Relaxed structures: ZnO

The amount of N in ZnO was varied, by putting it in place of one O atom in cells of 54, 32 and 16 atoms. In each cell the atoms and the lattice relaxed.

N substituting for O in ZnO (F-43m), 6.25% N, spin-polarized, relaxed in r2SCAN (VASP):
{"group": "I-43m", "cell": {"a": 9.123}, "sites": [["N", "2a", 0, 0, 0], ["O", "6b", 0, 0, 0.5], ["O", "24g", 0.0014, 0.2507, 0.2507], ["Zn", "8c", 0.1225, 0.1225, 0.1225], ["Zn", "24g", 0.1245, 0.1245, 0.6262]]}

N substituting for O in ZnO (F-43m), 6.25% N, spin-polarized, relaxed in PBEsol (Quantum ESPRESSO) (doubtful):
{"group": "I-43m", "cell": {"a": 9.096}, "sites": [["N", "2a", 0, 0, 0], ["O", "6b", 0, 0, 0.5], ["O", "24g", 0.0015, 0.2509, 0.2509], ["Zn", "8c", 0.1217, 0.1217, 0.1217], ["Zn", "24g", 0.1245, 0.1245, 0.6264]]}

N substituting for O in ZnO (F-43m), 6.25% N, spin-polarized, relaxed in LDA (VASP) (doubtful):
{"group": "I-43m", "cell": {"a": 9.005}, "sites": [["N", "2a", 0, 0, 0], ["O", "6b", 0, 0, 0.5], ["O", "24g", 0.0015, 0.2509, 0.2509], ["Zn", "8c", 0.1218, 0.1218, 0.1218], ["Zn", "24g", 0.1245, 0.1245, 0.6264]]}
